Crystal record: Ni2AuCu (Cmmm)

Ni2AuCu was modelled from Ni2AuZn (Cmmm) by replacing Zn by Cu.

Method
Structure relaxed by r2SCAN in our DFT code. Relaxed separately: the hybrid HSE06 (our DFT code) and PBEsol (our DFT code).

Computing times, on virtual CPUs of a shared AMD EPYC server
Method | k-points | One run
r2SCAN (our DFT code) | 9×9×13 | 1.7 min on 1 CPU
PBEsol (our DFT code) | 9×9×13 | 58 s on 1 CPU
LAK (VASP) | 9×9×13 | not given
HSE06 (our DFT code) | 7×7×11 | 76 s on 6 CPUs
One run is the wall time to compute the 4-atom cell from scratch, at fixed geometry with those k-points, plus any analysis of its bands, orbitals and charges, which differs between methods.

r2SCAN tends to overstate a metal's moments. The plasma energy is the unscreened one, from the bands' slopes on the Fermi surface, which was sampled on a fine grid of its own, and not on the k-mesh. It is not the plasmon's energy, which is shifted by transitions between bands. Among metals that have been measured, Drude fits to optical data mostly come within 10% of such values for simple and noble metals. They are up to about 40% lower for transition metals and their compounds, and lower still for strongly correlated ones. The mean over directions is a root mean square. Spin-orbit coupling can matter with Au: in tests on metals with 5d elements, it lowered the plasma energy by 5% typically and 17% at most. HSE06 tends to make a metal's bands too wide and its moments too large, so a GGA is often nearer to measurement. The spins were started parallel, and another order may lie lower.

Properties
Property | r2SCAN | HSE06 | PBEsol
Formation energy (eV/atom) | 0.138 | n/a | 0.105
Spin moment per atom (μB) | 0.29 | 0.47 | 0.13
Volume per atom (Å³) | 12.67 | n/a | 12.37
Drude plasma energy (mean over directions), in eV | 6.07 | n/a | 5.55

It has no band gap in r2SCAN, and the states at the Fermi level are mainly Ni d. It has none in HSE06 either.

Stability
At 0 K, r2SCAN finds no imaginary vibration at the zone centre, though HSE06 finds it unstable against strain. In r2SCAN it is unstable against its elements.

Structure
{"space_group": "Cmmm (No. 65)", "abc_angstrom": [5.187, 7.207, 2.711], "angles": [90, 90, 90], "sites": [["Ni", "4e", 0.25, 0.25, 0], ["Cu", "2d", 0, 0, 0.5], ["Au", "2c", 0, 0.5, 0.5]]}